Relaxed structures: LaOH

In LaOH, one O atom in 8 was replaced by N, Cl or As. All runs used one cell of 24 atoms, in which the atoms and the lattice relaxed.

LaOH (P4/nmm), relaxed in PBE (Quantum ESPRESSO):
{"group": "P4/nmm", "origin": 2, "cell": {"a": 8.095, "c": 5.725}, "sites": [["H", "8i", 0.0193, 0.25, 0.243], ["La", "2a", 0.25, 0.75, 0], ["La", "2c", 0.25, 0.25, 0.9424], ["La", "4e", 0, 0, 0.5], ["O", "8i", 0.0141, 0.75, 0.2588]]}

N substituting for O in LaOH (P4/nmm), 1 in 8, spin-polarized, relaxed in PBE (Quantum ESPRESSO):
24
Lattice="0.0004 0 5.7049 8.1267 0 0.0006 0 8.146 0" pbc="T T T"
La 4.098 4.073 0.008
La 4.065 0 0.327
H 0.001 2.215 1.386
H 1.864 4.073 1.416
H 6.23 4.073 1.368
H 0.001 5.931 1.386
O 1.913 0 1.475
O 6.212 0 1.474
O 4.066 2.137 1.475
O 4.066 6.009 1.475
La 2.039 2.006 2.865
La 6.088 2.024 2.855
La 2.039 6.14 2.865
La 6.088 6.122 2.855
O 8.104 1.906 4.225
N 2.185 4.073 4.244
O 5.988 4.073 4.209
O 8.104 6.24 4.225
H 2.18 0 4.328
H 5.939 0 4.313
H 4.083 1.847 4.316
H 4.083 6.299 4.316
La 8.099 4.073 5.365
La 8.118 0 5.698

Cl substituting for O in LaOH (P4/nmm), 1 in 8, relaxed in PBE (Quantum ESPRESSO):
24
Lattice="0.1656 0 5.8312 8.29 0 0.2334 0 8.206 0" pbc="T T T"
La 4.365 4.103 0.44
La 4.311 0 0.507
O 1.95 0 1.334
H 1.902 4.103 1.373
H 8.261 2.167 1.544
H 8.261 6.039 1.544
O 6.374 0 1.73
H 6.413 4.103 1.688
O 4.189 2.128 1.801
O 4.189 6.078 1.801
La 1.943 1.909 2.687
La 1.943 6.297 2.687
La 6.264 2.037 3.177
La 6.264 6.169 3.177
H 2.255 0 4.194
Cl 2.601 4.103 4.289
O 8.373 1.934 4.492
O 8.373 6.272 4.492
H 6.247 0 4.614
O 6.231 4.103 4.6
H 4.473 1.897 4.807
H 4.473 6.309 4.807
La 8.275 4.103 5.749
La 8.409 0 5.941

As substituting for O in LaOH (P4/nmm), 1 in 8, spin-polarized, relaxed in PBE (Quantum ESPRESSO):
24
Lattice="0.2734 0.0011 5.8055 8.5218 0.0019 0.3794 0.0019 8.2088 0.0016" pbc="T T T"
La 4.54 4.106 0.589
La 4.447 0.002 0.655
H 2.063 4.106 1.118
O 1.936 8.208 1.271
H 8.462 2.225 1.626
H 8.466 5.987 1.628
O 6.557 0.002 1.779
H 6.634 4.106 1.809
O 4.282 2.053 1.983
O 4.286 6.159 1.983
La 1.935 1.913 2.634
La 1.939 6.297 2.639
La 6.409 2.028 3.297
La 6.411 6.186 3.297
H 2.316 0.002 4.094
O 8.551 1.907 4.523
As 2.768 4.1 4.464
O 8.555 6.306 4.526
O 6.52 4.109 4.612
H 6.436 0.002 4.664
H 5.108 1.955 5.19
H 5.095 6.261 5.183
La 8.517 4.107 5.74
La 8.678 0.003 6.012
